Crystal record: ScFeC2 (Amm2)

ScFeC2 was derived from DyFeC2 (Amm2) by replacing Dy by Sc.

How was it computed?
PBEsol: plane-wave DFT (our DFT code), gave the structure
HSE06: hybrid DFT (our DFT code), relaxed for itself
PET-OMat-S: machine-learned potential, relaxed for itself

Computing times, on virtual CPUs of a shared AMD EPYC server
Method | k-points | One run
PBEsol (our DFT code) | 10×10×10 | 72 s on 1 CPU
r2SCAN (VASP) | 10×10×10 | not given
HSE06 (our DFT code) | 8×8×8 | 1.9 min on 12 CPUs
PET-OMat-S | n/a | under 1 s on 1 CPU
PBEsol+DMFT (w2dynamics) | 16×16×16 | not given
One run is the wall time to compute the 4-atom cell from scratch, at fixed geometry with those k-points, plus any analysis of its bands, orbitals and charges, which differs between methods. DMFT's k-points and times are for primitive cells, which can have fewer atoms, and one run covers its bands and all the iterations of its loop.

The formation energy's elemental references include diamond-cubic C. HSE06 tends to make a metal's bands too wide and its moments too large, so a GGA is often nearer to measurement. The density of states is a broadened average over interpolated bands, and can be 20% or more from the value at the Fermi level itself. Bulk ScFeC2 was computed with parallel spins. At its relaxed geometry under PBEsol, the lower of two antiparallel starts ends about 20 meV per magnetic atom higher, and no other order was tried.

Where are the atoms?
The crystal is orthorhombic (Amm2). Its primitive cell in extended XYZ format, in Å:
4
Lattice="0 0 -3.1921 2.8794 2.2279 0 2.8794 -2.2279 0" pbc="T T T"
C 1.67 -0.699 -1.596
C 1.67 0.699 -1.596
Fe 3.486 0 -1.596
Sc 5.738 0 0

What is known of its stability?
At 0 K, PBEsol finds no imaginary vibration at the zone centre, though r2SCAN in the program VASP finds it unstable, with imaginary vibration at the zone centre (down to 162i cm⁻¹).

What does the calculation predict?
Formation energy (eV/atom): PBEsol gives −0.361, PET-OMat-S gives −0.344
Spin moment per atom (μB): PBEsol gives 0.23, HSE06 gives 0.52
Volume per atom (Å³): PBEsol gives 10.24, PET-OMat-S gives 10.48
Bulk modulus (GPa): PBEsol gives 190, PET-OMat-S gives 184
Density of states at E_F (states/eV per atom): PBEsol gives 0.54, HSE06 gives 0.33

It has no band gap in PBEsol, and the states at the Fermi level are mainly Fe d. It has none in HSE06 either. Dynamical mean-field theory (PBEsol+DMFT in w2dynamics; U = 6.6 eV and J = 0.82 eV on Fe d) describes the paramagnet at 600 K. Such results depend on U and J. The paramagnet is a Fermi liquid. It has a mass enhancement of 1.5 and no large unscreened d moment.